Relaxed structures: Li2CdPb

In Li2CdPb, every Pb atom was replaced by Ge, Pd or Sn. Each began in the structure of Li2CdPb, and the atoms and the lattice relaxed within its symmetry.

Li2CdPb (Fm-3m), relaxed in revPBE (GPAW):
{"group": "Fm-3m", "cell": {"a": 6.945}, "sites": [["Cd", "4a", 0, 0, 0], ["Li", "8c", 0.25, 0.25, 0.25], ["Pb", "4b", 0, 0, 0.5]]}

Li2CdPb (Fm-3m), relaxed in PBE (SIESTA):
{"group": "Fm-3m", "cell": {"a": 6.834}, "sites": [["Cd", "4a", 0, 0, 0], ["Li", "8c", 0.25, 0.25, 0.25], ["Pb", "4b", 0, 0, 0.5]]}

Li2CdGe (Fm-3m), unstable to distortion according to a learned potential, relaxed in PBE (SIESTA):
{"group": "Fm-3m", "cell": {"a": 6.422}, "sites": [["Cd", "4a", 0, 0, 0], ["Ge", "4b", 0, 0, 0.5], ["Li", "8c", 0.25, 0.25, 0.25]]}

Li2CdPd (Fm-3m), relaxed in PBE (SIESTA):
{"group": "Fm-3m", "cell": {"a": 6.241}, "sites": [["Cd", "4a", 0, 0, 0], ["Li", "8c", 0.25, 0.25, 0.25], ["Pd", "4b", 0, 0, 0.5]]}

Li2CdSn (Fm-3m), unstable to distortion according to a learned potential, relaxed in revPBE (GPAW):
{"group": "Fm-3m", "cell": {"a": 6.811}, "sites": [["Cd", "4a", 0, 0, 0], ["Li", "8c", 0.25, 0.25, 0.25], ["Sn", "4b", 0, 0, 0.5]]}

Li2CdSn (Fm-3m), unstable to distortion according to a learned potential, relaxed in r2SCAN (GPAW):
{"group": "Fm-3m", "cell": {"a": 6.687}, "sites": [["Cd", "4a", 0, 0, 0], ["Li", "8c", 0.25, 0.25, 0.25], ["Sn", "4b", 0, 0, 0.5]]}

Li2CdSn (Fm-3m), unstable to distortion according to a learned potential, relaxed in PBE (SIESTA):
{"group": "Fm-3m", "cell": {"a": 6.701}, "sites": [["Cd", "4a", 0, 0, 0], ["Li", "8c", 0.25, 0.25, 0.25], ["Sn", "4b", 0, 0, 0.5]]}

Li2CdPd (Fm-3m), held on the lattice of Li2CdPb, relaxed in PBEsol (VASP):
{"group": "Fm-3m", "cell": {"a": 6.736}, "sites": [["Cd", "4a", 0, 0, 0], ["Li", "8c", 0.25, 0.25, 0.25], ["Pd", "4b", 0, 0, 0.5]]}

Li2CdPd (Fm-3m), held on the lattice of Li2CdPb, relaxed in r2SCAN (GPAW):
{"group": "Fm-3m", "cell": {"a": 6.801}, "sites": [["Cd", "4a", 0, 0, 0], ["Li", "8c", 0.25, 0.25, 0.25], ["Pd", "4b", 0, 0, 0.5]]}

Li2CdPd (Fm-3m), held on the lattice of Li2CdPb, relaxed in PBE (SIESTA):
{"group": "Fm-3m", "cell": {"a": 6.834}, "sites": [["Cd", "4a", 0, 0, 0], ["Li", "8c", 0.25, 0.25, 0.25], ["Pd", "4b", 0, 0, 0.5]]}
